Computed properties of La2YNbO7 (Ama2)

La2YNbO7 was built from La3NbO7 (Cmcm) by replacing 33.3% of the La by Y in an ordered pattern.

Method
The geometry is from PBEsol (VASP, 520 eV cutoff) under symmetry constraints. Single-point runs followed with the hybrid HSE06@PBE (GPAW). Values from the machine-learned potential SevenNet-0+D3(BJ) follow a separate relaxation.

Computing times, on virtual CPUs of a shared server
Method | k-points | One run
PBEsol (VASP) | 3×3×3 | not given
HSE06@PBE (GPAW) | 2×2×2 | 6.8 min on 6 CPUs
SevenNet-0+D3(BJ) | n/a | under 1 s on 1 CPU
One run is the wall time to compute the 22-atom cell from scratch, at fixed geometry with those k-points, plus any analysis of its bands, orbitals and charges, which differs between methods.

Properties
Property | Method and value
Band gap (eV) | PBEsol gives 2.96, HSE06@PBE gives 4.87
Formation energy (eV/atom) | PBEsol gives −3.442, SevenNet-0+D3(BJ) gives −3.385
Volume per atom (Å³) | PBEsol gives 13.96, SevenNet-0+D3(BJ) gives 14.29
Harmonic-mean hole mass (m_e) | PBEsol gives 1.61

In PBEsol the gap is indirect; the valence edge is mainly O p; the conduction edge is mainly Nb d.

Stability
At 0 K, SevenNet-0+D3(BJ) finds a vibration that is very soft or unstable.

Structure
The crystal is orthorhombic, Ama2 (No. 40), with a = 7.668 Å, b = 7.431 Å, c = 10.777 Å. Its sites are O 4b (1/4, 0.070, 0.5064), 4b (1/4, 0.483, 0.3560), 4b (3/4, 0.027, 0.1260), 8c (0.023, 0.306, 0.1299), 8c (0.546, 0.182, 0.3742); Nb 4a (0, 0, 0.5061); Y 4b (1/4, 0.215, 0.7282); La 4b (1/4, 0.198, 0.2742), 4a (0, 0, 0.9950). Y has 7 O at 2.21 to 2.62 Å; Nb has 6 O at 1.97 to 1.99 Å.